Orthorhombic BaCaCuAg from first principles

This crystal was modelled from BaCaAuAg (Amm2) by replacing Au by Cu.

Structure relaxed by r2SCAN in a DFT program. Relaxed separately: PBEsol.

Computing times, on virtual CPUs of a shared AMD EPYC server
Method | k-points | One run
r2SCAN | 8×9×9 | 1.8 min on 1 CPU
PBEsol | 8×9×9 | 56 s on 1 CPU
r2SCAN+SOC | 8×9×9 | 2.9 min on 2 CPUs
HSE06 | 7×7×7 | 2 min on 4 CPUs
One run is the wall time to compute the 4-atom cell from scratch, at fixed geometry with those k-points, plus any analysis of its bands, orbitals and charges, which differs between methods.

The plasma energy is the unscreened one, from the bands' slopes on the Fermi surface, which was sampled on a fine grid of its own, and not on the k-mesh. It is not the plasmon's energy, which is shifted by transitions between bands. Among metals that have been measured, Drude fits to optical data mostly come within 10% of such values for simple and noble metals. They are up to about 40% lower for transition metals and their compounds, and lower still for strongly correlated ones. The mean over directions is a root mean square. The resistivity is only the part that phonons cause in a perfect, ordered crystal, by the Boltzmann equation with harmonic phonons and no thermal expansion. In tests, half of 74 compounds measured 1.1 to 2 times r2SCAN's value, or 1.2 to 2.1 times PBEsol's, in part from their defects. A quarter measured more, carbides often several times as much, and a few about a third less than was computed. The mean over directions is the inverse of the mean conductivity, and is near a polycrystal's value.

{"space_group": "Amm2 (No. 38)", "abc_angstrom": [4.568, 4.466, 11.743], "angles": [90, 90, 90], "sites": [["Ca", "2b", 0.5, 0, 0.2784], ["Ag", "2b", 0.5, 0, 0.5952], ["Ba", "2a", 0, 0, 0.9966], ["Cu", "2a", 0, 0, 0.7127]]}

At 0 K, r2SCAN finds no imaginary vibration in a supercell of 108 atoms.

Formation energy (eV/atom): r2SCAN gives −0.118, PBEsol gives −0.111
Volume per atom (Å³): r2SCAN gives 29.94, PBEsol gives 28.46
Resistivity from phonons at 300 K (mean over directions), in μΩ cm: r2SCAN gives 28.0, PBEsol gives 25.4
Drude plasma energy (mean over directions), in eV: r2SCAN gives 3.79, PBEsol gives 3.79

It has no band gap in r2SCAN. It has none in HSE06 either.